Relaxed structures: Cd4S3Se

Films of Cd4S3Se with (010) faces were cut to different thicknesses. Each has the bulk's composition, and bare surfaces. Indices refer to the conventional cell of the ordered crystal (C2/m). On the cubic axes of the simpler crystal in which S and Se aren't told apart, (010) is of the type {110}. The in-plane lattice was held at the bulk's, and all atoms relaxed.

Cd4S3Se (C2/m), relaxed in r2SCAN:
{"group": "C2/m", "cell": {"a": 12.926, "b": 3.898, "c": 6.756, "beta": 100.05}, "sites": [["Cd", "4i", 0.125, 0, 0.3826], ["Cd", "4i", 0.1294, 0.5, 0.8685], ["S", "2d", 0, 0.5, 0.5], ["S", "4i", 0.2497, 0, 0.7469], ["Se", "2a", 0, 0, 0]]}

Cd4S3Se (C2/m), relaxed in PBEsol:
{"group": "C2/m", "cell": {"a": 12.799, "b": 3.853, "c": 6.691, "beta": 100.06}, "sites": [["Cd", "4i", 0.125, 0, 0.3832], ["Cd", "4i", 0.1298, 0.5, 0.868], ["S", "2d", 0, 0.5, 0.5], ["S", "4i", 0.2498, 0.5, 0.253], ["Se", "2a", 0, 0, 0]]}

The (010) surface of Cd4S3Se (C2/m), 3.9 Å film, relaxed in r2SCAN:
16
Lattice="6.7562 0.0004 0 -2.2568 12.7272 0 0 0 14.9268" pbc="T T F"
Se -1.128 6.364 6.038
S 1.12 3.085 6.418
S 3.38 9.643 6.418
S 3.378 0 6.57
Cd 3.329 4.71 6.834
Cd 1.17 8.018 6.834
Cd 5.64 1.546 7.12
Cd -1.141 11.181 7.12
Cd -0.012 4.818 7.807
Cd 4.512 7.91 7.807
Cd 2.299 1.654 8.093
Cd 2.201 11.074 8.093
S 2.25 6.364 8.356
S 4.508 3.279 8.509
S -0.009 9.448 8.509
Se 0 0 8.889

The (010) surface of Cd4S3Se (C2/m), 3.9 Å film, relaxed in PBEsol:
16
Lattice="6.6913 0.0001 0 -2.2356 12.6023 0 0 0 14.9268" pbc="T T F"
Se -1.118 6.301 6.04
S 1.108 3.052 6.423
S 3.348 9.551 6.423
S 3.346 0 6.578
Cd 3.298 4.663 6.83
Cd 1.158 7.94 6.83
Cd 5.586 1.529 7.119
Cd -1.131 11.073 7.119
Cd -0.013 4.772 7.808
Cd 4.468 7.83 7.808
Cd 2.275 1.639 8.097
Cd 2.18 10.964 8.097
S 2.228 6.301 8.349
S 4.465 3.249 8.504
S -0.01 9.353 8.504
Se 0 0 8.887

The (010) surface of Cd4S3Se (C2/m), 5.8 Å film, relaxed in r2SCAN:
24
Lattice="6.7562 0.0004 0 -2.2568 12.7272 0 0 0 16.8536" pbc="T T F"
Se -1.128 6.364 6.412
S 3.378 0 6.519
S 1.121 3.17 6.528
S 3.378 9.557 6.528
Cd 5.564 1.629 6.604
Cd 3.271 4.731 6.622
Cd 1.229 7.997 6.622
Cd -1.064 11.099 6.604
Se 0 0 8.427
Cd 2.281 1.601 8.427
S 4.495 3.202 8.427
Cd 0.005 4.756 8.427
S 2.25 6.364 8.427
Cd 4.494 7.972 8.427
S 0.004 9.525 8.427
Cd 2.219 11.127 8.427
Cd 5.564 1.629 10.249
Cd 3.271 4.731 10.231
Cd 1.229 7.997 10.231
Cd -1.064 11.099 10.249
S 3.378 0 10.334
S 1.121 3.17 10.325
S 3.378 9.557 10.325
Se -1.128 6.364 10.441

The (010) surface of Cd4S3Se (C2/m), 5.8 Å film, relaxed in PBEsol:
24
Lattice="6.6913 0.0001 0 -2.2356 12.6023 0 0 0 16.8536" pbc="T T F"
Se -1.118 6.301 6.44
S 3.346 0 6.544
S 1.099 3.141 6.55
S 3.357 9.461 6.55
Cd 5.508 1.616 6.614
Cd 3.24 4.685 6.633
Cd 1.216 7.917 6.633
Cd -1.053 10.987 6.614
Se 0 0 8.427
Cd 2.26 1.585 8.427
S 4.447 3.177 8.427
Cd 0.008 4.704 8.427
S 2.228 6.301 8.427
Cd 4.448 7.898 8.427
S 0.009 9.425 8.427
Cd 2.196 11.017 8.427
Cd 5.508 1.616 10.24
Cd 3.24 4.685 10.22
Cd 1.216 7.917 10.22
Cd -1.053 10.987 10.24
S 3.346 0 10.31
S 1.099 3.141 10.304
S 3.357 9.461 10.304
Se -1.118 6.301 10.414

The (010) surface of Cd4S3Se (C2/m), 7.7 Å film, relaxed in r2SCAN:
32
Lattice="6.7562 0.0004 0 -2.2568 12.7272 0 0 0 18.7804" pbc="T T F"
Se -1.128 6.364 6.219
S 3.378 0 6.42
S 1.13 3.14 6.432
S 3.369 9.587 6.432
Cd 5.602 1.602 6.761
Cd 3.322 4.737 6.776
Cd 1.177 7.991 6.776
Cd -1.103 11.126 6.761
Cd 2.3 1.596 8.132
Cd 0.002 4.761 8.058
Cd 4.497 7.966 8.058
Cd 2.199 11.132 8.132
S 4.493 3.179 8.428
S 2.25 6.364 8.422
S 0.006 9.548 8.428
Se 0 0 8.54
Se -1.128 6.364 10.241
S 3.378 0 10.358
S 1.135 3.185 10.353
S 3.365 9.543 10.353
Cd 3.327 4.768 10.649
Cd 1.172 7.96 10.649
Cd 5.625 1.603 10.723
Cd -1.126 11.125 10.723
Cd 2.306 1.627 12.004
Cd 0.025 4.762 12.02
Cd 4.474 7.966 12.02
Cd 2.194 11.1 12.004
S 4.497 3.224 12.348
S 0.002 9.504 12.348
S 2.25 6.364 12.36
Se 0 0 12.561

The (010) surface of Cd4S3Se (C2/m), 7.7 Å film, relaxed in PBEsol:
32
Lattice="6.6913 0.0001 0 -2.2356 12.6023 0 0 0 18.7804" pbc="T T F"
Se -1.118 6.301 6.272
S 3.346 0 6.447
S 1.125 3.107 6.466
S 3.331 9.496 6.466
Cd 5.547 1.584 6.78
Cd 3.29 4.688 6.812
Cd 1.166 7.915 6.812
Cd -1.092 11.018 6.78
Cd 0.009 4.705 8.091
Cd 4.446 7.897 8.091
Cd 2.282 1.576 8.157
Cd 2.174 11.027 8.157
S 4.454 3.142 8.458
S 2.228 6.301 8.458
S 0.001 9.46 8.458
Se 0 0 8.562
Se -1.118 6.301 10.219
S 3.346 0 10.323
S 1.119 3.159 10.322
S 3.336 9.443 10.322
Cd 3.291 4.726 10.624
Cd 1.164 7.877 10.624
Cd 5.564 1.596 10.689
Cd -1.109 11.006 10.689
Cd 2.283 1.614 11.969
Cd 0.026 4.717 12.001
Cd 4.43 7.885 12.001
Cd 2.172 10.989 11.969
S 4.448 3.195 12.314
S 2.228 6.301 12.334
S 0.007 9.408 12.314
Se 0 0 12.508

The (010) surface of Cd4S3Se (C2/m), 9.6 Å film, relaxed in r2SCAN:
40
Lattice="6.7562 0.0004 0 -2.2568 12.7272 0 0 0 20.7073" pbc="T T F"
Se -1.128 6.364 6.329
S 3.378 0 6.494
S 1.149 3.157 6.492
S 3.35 9.571 6.492
Cd 5.571 1.606 6.648
Cd -1.071 11.121 6.648
Cd 3.293 4.736 6.661
Cd 1.206 7.991 6.661
Cd 0.018 4.754 8.242
Cd 4.481 7.974 8.242
Cd 2.287 1.603 8.305
Cd 2.212 11.125 8.305
Se 0 0 8.423
S 4.51 3.198 8.394
S 2.25 6.364 8.391
S -0.01 9.53 8.394
S 3.378 0 10.354
Cd 5.564 1.677 10.354
S 1.152 3.196 10.354
Cd 3.298 4.766 10.354
Se -1.128 6.364 10.354
Cd 1.201 7.962 10.354
S 3.347 9.532 10.354
Cd -1.064 11.05 10.354
Se 0 0 12.284
S 4.51 3.198 12.314
S 2.25 6.364 12.316
S -0.01 9.53 12.314
Cd 2.287 1.603 12.403
Cd 2.212 11.125 12.403
Cd 0.018 4.754 12.465
Cd 4.481 7.974 12.465
Cd 3.293 4.736 14.046
Cd 1.206 7.991 14.046
Cd 5.571 1.606 14.06
Cd -1.071 11.121 14.06
S 3.378 0 14.214
S 1.149 3.157 14.215
S 3.35 9.571 14.215
Se -1.128 6.364 14.378

The (010) surface of Cd4S3Se (C2/m), 9.6 Å film, relaxed in PBEsol:
40
Lattice="6.6913 0.0001 0 -2.2356 12.6023 0 0 0 20.7073" pbc="T T F"
Se -1.118 6.301 6.395
S 3.346 0 6.538
S 1.128 3.12 6.537
S 3.327 9.482 6.537
Cd 5.521 1.595 6.675
Cd 3.258 4.691 6.691
Cd 1.197 7.911 6.691
Cd -1.065 11.007 6.675
Cd 2.268 1.584 8.329
Cd 0.022 4.699 8.282
Cd 4.434 7.903 8.282
Cd 2.188 11.018 8.329
S 4.457 3.17 8.418
S 2.228 6.301 8.417
S -0.001 9.433 8.418
Se 0 0 8.451
S 3.346 0 10.354
Cd 5.506 1.662 10.354
S 1.127 3.167 10.354
Cd 3.268 4.715 10.354
Se -1.118 6.301 10.354
Cd 1.187 7.887 10.354
S 3.329 9.435 10.354
Cd -1.05 10.941 10.354
Se 0 0 12.256
S 4.457 3.17 12.289
S 2.228 6.301 12.291
S -0.001 9.433 12.289
Cd 2.268 1.584 12.378
Cd 0.022 4.699 12.425
Cd 4.434 7.903 12.425
Cd 2.188 11.018 12.378
Cd 5.521 1.595 14.032
Cd 3.258 4.691 14.016
Cd 1.197 7.911 14.016
Cd -1.065 11.007 14.032
S 3.346 0 14.169
S 1.128 3.12 14.17
S 3.327 9.482 14.17
Se -1.118 6.301 14.312
